Relaxed structures: Sc2Ti6N

A uniaxial stress strained Sc2Ti6N along [001]. Positive strain is tensile. Indices refer to the conventional cell of the ordered crystal (Fm-3m). The atoms and the rest of the lattice relaxed, so that the only stress is the imposed one.

Sc2Ti6N (Fm-3m), relaxed in r2SCAN (VASP):
{"group": "Fm-3m", "cell": {"a": 8.467}, "sites": [["N", "4a", 0, 0, 0], ["Sc", "8c", 0.25, 0.25, 0.25], ["Ti", "24e", 0, 0, 0.2542]]}

Sc2Ti6N (Fm-3m), relaxed in PBEsol (Quantum ESPRESSO):
{"group": "Fm-3m", "cell": {"a": 8.363}, "sites": [["N", "4a", 0, 0, 0], ["Sc", "8c", 0.25, 0.25, 0.25], ["Ti", "24e", 0, 0, 0.253]]}

Sc2Ti6N (Fm-3m), -3% uniaxial strain along [001], relaxed in r2SCAN (VASP):
{"group": "I4/mmm", "cell": {"a": 6.065, "c": 8.213}, "sites": [["N", "2a", 0, 0, 0], ["Sc", "4d", 0, 0.5, 0.25], ["Ti", "4e", 0, 0, 0.2565], ["Ti", "8h", 0.2463, 0.2463, 0.5]]}

Sc2Ti6N (Fm-3m), -3% uniaxial strain along [001], relaxed in PBEsol (Quantum ESPRESSO):
{"group": "I4/mmm", "cell": {"a": 5.989, "c": 8.112}, "sites": [["N", "2a", 0, 0, 0], ["Sc", "4d", 0, 0.5, 0.25], ["Ti", "4e", 0, 0, 0.2562], ["Ti", "8h", 0.2487, 0.2487, 0.5]]}

Sc2Ti6N (Fm-3m), -1.5% uniaxial strain along [001], relaxed in r2SCAN (VASP):
{"group": "I4/mmm", "cell": {"a": 6.028, "c": 8.34}, "sites": [["N", "2a", 0, 0, 0], ["Sc", "4d", 0, 0.5, 0.25], ["Ti", "4e", 0, 0, 0.255], ["Ti", "8h", 0.2462, 0.2462, 0.5]]}

Sc2Ti6N (Fm-3m), -1.5% uniaxial strain along [001], relaxed in PBEsol (Quantum ESPRESSO):
{"group": "I4/mmm", "cell": {"a": 5.949, "c": 8.238}, "sites": [["N", "2a", 0, 0, 0], ["Sc", "4d", 0, 0.5, 0.25], ["Ti", "4e", 0, 0, 0.2546], ["Ti", "8h", 0.2475, 0.2475, 0.5]]}

Sc2Ti6N (Fm-3m), +1.5% uniaxial strain along [001], relaxed in r2SCAN (VASP):
{"group": "I4/mmm", "cell": {"a": 5.95, "c": 8.594}, "sites": [["N", "2a", 0, 0, 0], ["Sc", "4d", 0, 0.5, 0.25], ["Ti", "4e", 0, 0, 0.2533], ["Ti", "8h", 0.2457, 0.2457, 0.5]]}

Sc2Ti6N (Fm-3m), +1.5% uniaxial strain along [001], relaxed in PBEsol (Quantum ESPRESSO):
{"group": "I4/mmm", "cell": {"a": 5.88, "c": 8.488}, "sites": [["N", "2a", 0, 0, 0], ["Sc", "4d", 0, 0.5, 0.25], ["Ti", "4e", 0, 0, 0.2513], ["Ti", "8h", 0.2468, 0.2468, 0.5]]}

Sc2Ti6N (Fm-3m), +3% uniaxial strain along [001], relaxed in r2SCAN (VASP):
{"group": "I4/mmm", "cell": {"a": 5.916, "c": 8.721}, "sites": [["N", "2a", 0, 0, 0], ["Sc", "4d", 0, 0.5, 0.25], ["Ti", "4e", 0, 0, 0.252], ["Ti", "8h", 0.2459, 0.2459, 0.5]]}

Sc2Ti6N (Fm-3m), +3% uniaxial strain along [001], relaxed in PBEsol (Quantum ESPRESSO):
{"group": "I4/mmm", "cell": {"a": 5.848, "c": 8.614}, "sites": [["N", "2a", 0, 0, 0], ["Sc", "4d", 0, 0.5, 0.25], ["Ti", "4e", 0, 0, 0.2493], ["Ti", "8h", 0.2469, 0.2469, 0.5]]}

Sc2Ti6N (Fm-3m), +3% uniaxial strain along [001], other dimensions held, relaxed in r2SCAN (VASP):
{"group": "I4/mmm", "cell": {"a": 5.987, "c": 8.721}, "sites": [["N", "2a", 0, 0, 0], ["Sc", "4d", 0, 0.5, 0.25], ["Ti", "4e", 0, 0, 0.2483], ["Ti", "8h", 0.2492, 0.2492, 0.5]]}

Sc2Ti6N (Fm-3m), +3% uniaxial strain along [001], other dimensions held, relaxed in PBEsol (Quantum ESPRESSO):
{"group": "I4/mmm", "cell": {"a": 5.914, "c": 8.614}, "sites": [["N", "2a", 0, 0, 0], ["Sc", "4d", 0, 0.5, 0.25], ["Ti", "4e", 0, 0, 0.2477], ["Ti", "8h", 0.2491, 0.2491, 0.5]]}
